Relaxed structures: Rh2O3

Films of Rh2O3 with (0001) faces were cut to different thicknesses. Each has the bulk's composition, and bare surfaces. The in-plane lattice was held at the bulk's, and all atoms relaxed.

Rh2O3 (R-3c), relaxed in PBE (GPAW):
{"group": "R-3c", "cell": {"a": 5.204, "c": 14.098}, "sites": [["O", "18e", 0, 0.2998, 0.75], ["Rh", "12c", 0, 0, 0.1507]]}

The (0001) surface of Rh2O3 (R-3c), 4.7 Å film, relaxed in PBE (GPAW):
10
Lattice="5.2043 0 0 -2.6022 4.5071 0 0 0 17.2333" pbc="T T F"
O 0.662 1.502 7.391
Rh 2.602 1.502 7.378
O -1.632 3.182 7.391
O 0.97 4.329 7.391
Rh 0 0 8.617
Rh 0 3.005 8.617
O -0.662 1.502 9.842
O 1.632 3.182 9.842
O -0.97 4.329 9.842
Rh 2.602 1.502 9.855

The (0001) surface of Rh2O3 (R-3c), 7.0 Å film, relaxed in PBE (GPAW):
15
Lattice="5.2043 0 0 -2.6022 4.5071 0 0 0 19.5736" pbc="T T F"
Rh 2.602 1.502 6.91
O 0.74 1.42 7.441
O -1.742 3.156 7.441
O 1.002 4.438 7.441
Rh 0 3.005 8.43
Rh 0 0 8.714
O -0.803 1.613 9.787
O 1.606 3.005 9.787
O -0.803 4.396 9.787
Rh 2.602 1.502 10.859
Rh 0 3.005 11.144
O 3.343 0.082 12.133
O 1.002 1.571 12.133
O 3.462 2.854 12.133
Rh 0 0 12.663

The (0001) surface of Rh2O3 (R-3c), 9.4 Å film, relaxed in PBE (GPAW):
20
Lattice="5.2043 0 0 -2.6022 4.5071 0 0 0 21.914" pbc="T T F"
Rh 2.602 1.502 6.912
O 0.743 1.418 7.438
O -1.746 3.154 7.438
O 1.002 4.442 7.438
Rh 0 3.005 8.436
Rh 0 0 8.71
O -0.783 1.631 9.785
O 1.581 3.014 9.785
O -0.799 4.37 9.785
Rh 2.602 1.502 10.713
Rh 0 3.005 11.201
O 3.401 0.137 12.129
O 1.021 1.493 12.129
O 3.385 2.876 12.129
Rh 0 0 13.204
Rh 2.602 1.502 13.478
O 1.6 0.065 14.476
O 4.348 1.353 14.476
O 1.859 3.089 14.476
Rh 0 3.005 15.002
